Relaxed structures: BaAu

Films of BaAu with (100) faces were cut to different thicknesses. Each has the bulk's composition, and bare surfaces. The in-plane lattice was held at the bulk's, and all atoms relaxed.

BaAu (Pnma), relaxed in PBEsol:
{"group": "Pnma", "cell": {"a": 8.246, "b": 4.881, "c": 6.313}, "sites": [["Au", "4c", 0.0373, 0.25, 0.6309], ["Ba", "4c", 0.1829, 0.25, 0.1358]]}

The (100) surface of BaAu (Pnma), 4.1 Å film, relaxed in PBEsol:
4
Lattice="4.881 0 0 0 6.3141 0 0 0 16.023" pbc="T T F"
Ba 1.22 0.973 6.62
Au 1.22 4.052 7.897
Au 3.661 2.262 8.126
Ba 3.661 5.341 9.403

The (100) surface of BaAu (Pnma), 8.3 Å film, relaxed in PBEsol:
8
Lattice="4.881 0 0 0 6.3141 0 0 0 20.1534" pbc="T T F"
Ba 1.22 0.953 6.603
Au 1.22 3.962 7.844
Au 3.661 2.268 8.285
Ba 3.661 5.445 9.466
Ba 1.22 2.288 10.688
Au 1.22 5.425 11.868
Au 3.661 0.805 12.309
Ba 3.661 4.11 13.55

The (100) surface of BaAu (Pnma), 8.3 Å film, relaxed in r2SCAN:
8
Lattice="4.9925 0 0 0 6.4156 0 0 0 20.1534" pbc="T T F"
Ba 1.248 1.022 6.523
Au 1.248 4.062 7.818
Au 3.744 2.247 8.296
Ba 3.744 5.5 9.435
Ba 1.248 2.292 10.719
Au 1.248 5.455 11.858
Au 3.744 0.854 12.335
Ba 3.744 4.23 13.63

The (100) surface of BaAu (Pnma), 12.4 Å film, relaxed in PBEsol:
12
Lattice="4.881 0 0 0 6.3141 0 0 0 24.2839" pbc="T T F"
Ba 1.22 1.006 6.604
Au 1.22 4.022 7.853
Au 3.661 2.308 8.285
Ba 3.661 5.479 9.475
Ba 1.22 2.312 10.643
Au 1.22 5.504 11.825
Au 3.661 0.81 12.459
Ba 3.661 4.002 13.641
Ba 1.22 0.835 14.809
Au 1.22 4.006 15.999
Au 3.661 2.293 16.431
Ba 3.661 5.308 17.68

The (100) surface of BaAu (Pnma), 12.4 Å film, relaxed in r2SCAN:
12
Lattice="4.9925 0 0 0 6.4156 0 0 0 24.2839" pbc="T T F"
Ba 1.248 1.093 6.492
Au 1.248 4.141 7.79
Au 3.744 2.296 8.264
Ba 3.744 5.544 9.419
Ba 1.248 2.331 10.614
Au 1.248 5.56 11.812
Au 3.744 0.855 12.472
Ba 3.744 4.084 13.67
Ba 1.248 0.872 14.865
Au 1.248 4.12 16.02
Au 3.744 2.274 16.494
Ba 3.744 5.323 17.792

The (100) surface of BaAu (Pnma), 16.5 Å film, relaxed in PBEsol:
16
Lattice="4.881 0 0 0 6.3141 0 0 0 28.4143" pbc="T T F"
Ba 1.22 0.982 6.605
Au 1.22 3.997 7.849
Au 3.661 2.291 8.282
Ba 3.661 5.461 9.475
Ba 1.22 2.289 10.642
Au 1.22 5.465 11.832
Au 3.661 0.788 12.458
Ba 3.661 3.984 13.647
Ba 1.22 0.827 14.768
Au 1.22 3.945 15.956
Au 3.661 2.308 16.583
Ba 3.661 5.446 17.772
Ba 1.22 2.303 18.939
Au 1.22 5.448 20.132
Au 3.661 0.84 20.566
Ba 3.661 4.139 21.81

The (100) surface of BaAu (Pnma), 16.5 Å film, relaxed in r2SCAN:
16
Lattice="4.9925 0 0 0 6.4156 0 0 0 28.4143" pbc="T T F"
Ba 1.248 1.052 6.461
Au 1.248 4.106 7.753
Au 3.744 2.269 8.226
Ba 3.744 5.518 9.393
Ba 1.248 2.301 10.58
Au 1.248 5.511 11.784
Au 3.744 0.835 12.441
Ba 3.744 4.07 13.653
Ba 1.248 0.863 14.761
Au 1.248 4.043 15.974
Au 3.744 2.303 16.63
Ba 3.744 5.509 17.835
Ba 1.248 2.31 19.021
Au 1.248 5.477 20.189
Au 3.744 0.898 20.661
Ba 3.744 4.26 21.953
